Relaxed structures: Co2PF

In Co2PF, every Co atom was replaced by Fe, Ni or Zn. Each began in the structure of Co2PF, and the atoms and the lattice relaxed within its symmetry.

Fe2PF (R-3m), held on the lattice of Co2PF, spin-polarized, relaxed in PBEsol (VASP):
{"group": "R-3m", "cell": {"a": 2.68, "c": 19.483}, "sites": [["F", "3a", 0, 0, 0], ["Fe", "6c", 0, 0, 0.2483], ["P", "3b", 0, 0, 0.5]]}
